Monoclinic CaLaCo3O7 from first principles

The starting structure is that of CaLaAl3O7 (P21), with Al replaced by Co.

VASP relaxed the atoms and the lattice in PBE+U, with PBE PAW potentials (O, Ca_pv, Co, La), a 520 eV cutoff, Gaussian smearing of 0.05 eV, U = 3.32 eV on Co d and 4×3×3 k-points along the computed cell's own vectors. r2SCAN was run once at that geometry, with no U, from the same starting spins. The spins are collinear and spin–orbit coupling is left out, so no moment has an orbital part. An atom's moment is the part within a sphere round it, so the atoms' moments needn't add up to the cell's. In a test, such moments on V to Ni lay typically 0.2 to 0.4 μB from measured ordered moments. In a test, a search of spin orders like the one below ended with antiparallel spins for three in four known antiferromagnets, and with parallel ones for seven in eight ferromagnets.

Computing times, on virtual CPUs of a shared Intel Xeon server
Method | k-points | Work | Runs | Total CPU time
PBE+U (VASP) | 4×3×3 | 1 cell of 24 atoms, relaxed | 56 | 42 h
r2SCAN (VASP) | 4×3×3 | 1 cell of 24 atoms, fixed geometry | 1 | 85 min
A total includes any relaxation, mostly from another method's geometry, and further runs for band edges, spin states, other properties or references, whose cells and meshes can differ.

The PBE+U formation energy is against the pure elements, each relaxed by the same method but with no U on Co. It includes the fitted corrections of Wang et al. (2021) that the Materials Project uses: −0.687 eV for each O and −1.638 eV for each Co. In a test on known compounds, such values lay typically 0.05 eV per atom from measured enthalpies, and over 0.18 in one case of ten. It doesn't show whether the crystal is stable against other compounds.

The crystal is monoclinic, P21 (No. 4), with a = 5.304 Å, b = 7.869 Å, c = 8.002 Å, β = 91.6°. These and the sites are of the conventional cell, and the computed one has 24 atoms.

Element | Site | Position | Spin moment in PBE+U (μB) | Spin moment in r2SCAN (μB)
O | 2a | 0.7106, 0.4767, 0.2285 | 0.29 | 0.33
O | 2a | 0.1995, 0.6476, 0.1172 | 0.26 | 0.29
O | 2a | 0.1953, 0.3545, 0.3848 | 0.26 | 0.29
O | 2a | 2/3, 0.1432, 0.3903 | −0.02 | −0.03
O | 2a | 0.2995, 0.3377, 0.8244 | −0.02 | −0.03
O | 2a | 0.2797, 0.0915, 0.0915 | 0.06 | 0.08
O | 2a | 0.2532, 0.9314, 0.4248 | −0.01 | −0.02
Ca | 2a | 0.0229, 0.3575, 0.0602 | 0.02 | 0.01
Co | 2a | 0.5314, 0.6393, 0.0885 | 2.93 | 2.85
Co | 2a | 0.5311, 0.3652, 0.3882 | 2.93 | 2.84
Co | 2a | 0.4783, 0.9956, 0.2620 | −2.90 | −2.81
La | 2a | 0.0041, 0.1596, 0.5920 | 0.00 | 0.00

Property | Method and value
Net spin moment of the 24-atom cell | PBE+U gives 8.00 μB, r2SCAN gives 8.00 μB
Formation energy | PBE+U gives −2.174 eV/atom
Volume | PBE+U gives 13.91 Å³ per atom

In PBE+U the state given has antiparallel spins that don't cancel, and a gap at the computed k-points. Its spins started with sizes of 4 μB on Co. The crystal was first relaxed from a start with parallel spins, and two other patterns of signs were then tried at that geometry. The lower lay 112 meV per atom of Co below the first state, so it was relaxed in its turn and is the one given. The first had parallel spins, with a net moment of 24.00 μB for this cell. An order that wasn't tried may lie lower. The relaxation kept the symmetry of the atoms and their starting spins. Any distortions of under 0.02 Å were then averaged out.